Relaxed structures: Cd5ZnS5Se

A uniaxial stress strained Cd5ZnS5Se along [001]. Positive strain is tensile. Indices refer to the conventional cell of the ordered crystal (P2). The atoms and the rest of the lattice relaxed, so that the only stress is the imposed one.

Cd5ZnS5Se (P2), -3% uniaxial strain along [001], relaxed in r2SCAN (VASP):
{"group": "P2", "cell": {"a": 5.907, "b": 5.927, "c": 8.947, "beta": 108.62}, "sites": [["Cd", "1c", 0.5, 0.004, 0], ["Cd", "2e", 0.1524, 0.994, 0.3186], ["Cd", "2e", 0.3338, 0.5093, 0.6761], ["S", "1b", 0, 0.7525, 0.5], ["S", "2e", 0.1609, 0.2647, 0.8471], ["S", "2e", 0.3111, 0.7336, 0.15], ["Se", "1d", 0.5, 0.2435, 0.5], ["Zn", "1a", 0, 0.4968, 0]]}

Cd5ZnS5Se (P2), -3% uniaxial strain along [001], relaxed in PBEsol (VASP):
{"group": "P2", "cell": {"a": 5.855, "b": 5.878, "c": 8.882, "beta": 108.57}, "sites": [["Cd", "1c", 0.5, 0.0046, 0], ["Cd", "2e", 0.1522, 0.9936, 0.3189], ["Cd", "2e", 0.3336, 0.509, 0.6761], ["S", "1b", 0, 0.7517, 0.5], ["S", "2e", 0.1608, 0.2643, 0.8469], ["S", "2e", 0.3122, 0.7343, 0.1505], ["Se", "1d", 0.5, 0.2432, 0.5], ["Zn", "1a", 0, 0.4982, 0]]}

Cd5ZnS5Se (P2), -1.5% uniaxial strain along [001], relaxed in r2SCAN (VASP):
{"group": "P2", "cell": {"a": 5.872, "b": 5.885, "c": 9.085, "beta": 108.49}, "sites": [["Cd", "1c", 0.5, 0.0035, 0], ["Cd", "2e", 0.1531, 0.9934, 0.3191], ["Cd", "2e", 0.333, 0.5086, 0.6761], ["S", "1b", 0, 0.7532, 0.5], ["S", "2e", 0.1604, 0.265, 0.847], ["S", "2e", 0.3115, 0.734, 0.1504], ["Se", "1d", 0.5, 0.2447, 0.5], ["Zn", "1a", 0, 0.4967, 0]]}

Cd5ZnS5Se (P2), -1.5% uniaxial strain along [001], relaxed in PBEsol (VASP):
{"group": "P2", "cell": {"a": 5.822, "b": 5.837, "c": 9.019, "beta": 108.46}, "sites": [["Cd", "1c", 0.5, 0.0038, 0], ["Cd", "2e", 0.153, 0.993, 0.3193], ["Cd", "2e", 0.3328, 0.5086, 0.676], ["S", "1b", 0, 0.753, 0.5], ["S", "2e", 0.1604, 0.2646, 0.8466], ["S", "2e", 0.3124, 0.7345, 0.1508], ["Se", "1d", 0.5, 0.2446, 0.5], ["Zn", "1a", 0, 0.4973, 0]]}

Cd5ZnS5Se (P2), +1.5% uniaxial strain along [001], relaxed in r2SCAN (VASP):
{"group": "P2", "cell": {"a": 5.812, "b": 5.799, "c": 9.333, "beta": 107.85}, "sites": [["Cd", "1c", 0.5, 0.997, 0], ["Cd", "2e", 0.1661, 0.0085, 0.3201], ["Cd", "2e", 0.3443, 0.4937, 0.676], ["S", "1d", 0.5, 0.2458, 0.5], ["S", "2e", 0.1615, 0.2649, 0.8487], ["S", "2e", 0.312, 0.7339, 0.1531], ["Se", "1b", 0, 0.7536, 0.5], ["Zn", "1a", 0, 0.5017, 0]]}

Cd5ZnS5Se (P2), +1.5% uniaxial strain along [001], relaxed in PBEsol (VASP):
{"group": "P2", "cell": {"a": 5.765, "b": 5.751, "c": 9.263, "beta": 107.8}, "sites": [["Cd", "1c", 0.5, 0.9976, 0], ["Cd", "2e", 0.1657, 0.0084, 0.3201], ["Cd", "2e", 0.3448, 0.4931, 0.6758], ["S", "1d", 0.5, 0.245, 0.5], ["S", "2e", 0.1616, 0.2648, 0.8485], ["S", "2e", 0.313, 0.7345, 0.1536], ["Se", "1b", 0, 0.7528, 0.5], ["Zn", "1a", 0, 0.503, 0]]}

Cd5ZnS5Se (P2), +3% uniaxial strain along [001], relaxed in r2SCAN (VASP):
{"group": "P2", "cell": {"a": 5.788, "b": 5.755, "c": 9.434, "beta": 107.18}, "sites": [["Cd", "1c", 0.5, 0.9975, 0], ["Cd", "2e", 0.1659, 0.0094, 0.3205], ["Cd", "2e", 0.3451, 0.4948, 0.676], ["S", "1d", 0.5, 0.245, 0.5], ["S", "2e", 0.1617, 0.2643, 0.8483], ["S", "2e", 0.3115, 0.7333, 0.1532], ["Se", "1b", 0, 0.7523, 0.5], ["Zn", "1a", 0, 0.5014, 0]]}

Cd5ZnS5Se (P2), +3% uniaxial strain along [001], relaxed in PBEsol (VASP):
{"group": "P2", "cell": {"a": 5.74, "b": 5.707, "c": 9.364, "beta": 107.14}, "sites": [["Cd", "1c", 0.5, 0.9982, 0], ["Cd", "2e", 0.1654, 0.0093, 0.3206], ["Cd", "2e", 0.3455, 0.4939, 0.6759], ["S", "1d", 0.5, 0.2441, 0.5], ["S", "2e", 0.1617, 0.2642, 0.8482], ["S", "2e", 0.3126, 0.734, 0.1537], ["Se", "1b", 0, 0.7513, 0.5], ["Zn", "1a", 0, 0.5033, 0]]}

Cd5ZnS5Se (P2), +3% uniaxial strain along [001], other dimensions held, relaxed in r2SCAN (VASP):
{"group": "P2", "cell": {"a": 5.857, "b": 5.841, "c": 9.409, "beta": 107.2}, "sites": [["Cd", "1c", 0.5, 0.9982, 0], ["Cd", "2e", 0.1654, 0.0094, 0.3207], ["Cd", "2e", 0.3455, 0.4951, 0.6763], ["S", "1d", 0.5, 0.2445, 0.5], ["S", "2e", 0.1615, 0.2639, 0.8484], ["S", "2e", 0.3115, 0.7335, 0.1531], ["Se", "1b", 0, 0.7511, 0.5], ["Zn", "1a", 0, 0.5022, 0]]}

Cd5ZnS5Se (P2), +3% uniaxial strain along [001], other dimensions held, relaxed in PBEsol (VASP):
{"group": "P2", "cell": {"a": 5.81, "b": 5.795, "c": 9.336, "beta": 107.14}, "sites": [["Cd", "1c", 0.5, 0.9987, 0], ["Cd", "2e", 0.1654, 0.0095, 0.3208], ["Cd", "2e", 0.3456, 0.4946, 0.6761], ["S", "1d", 0.5, 0.2441, 0.5], ["S", "2e", 0.1616, 0.2635, 0.8481], ["S", "2e", 0.3125, 0.734, 0.1536], ["Se", "1b", 0, 0.7506, 0.5], ["Zn", "1a", 0, 0.5036, 0]]}
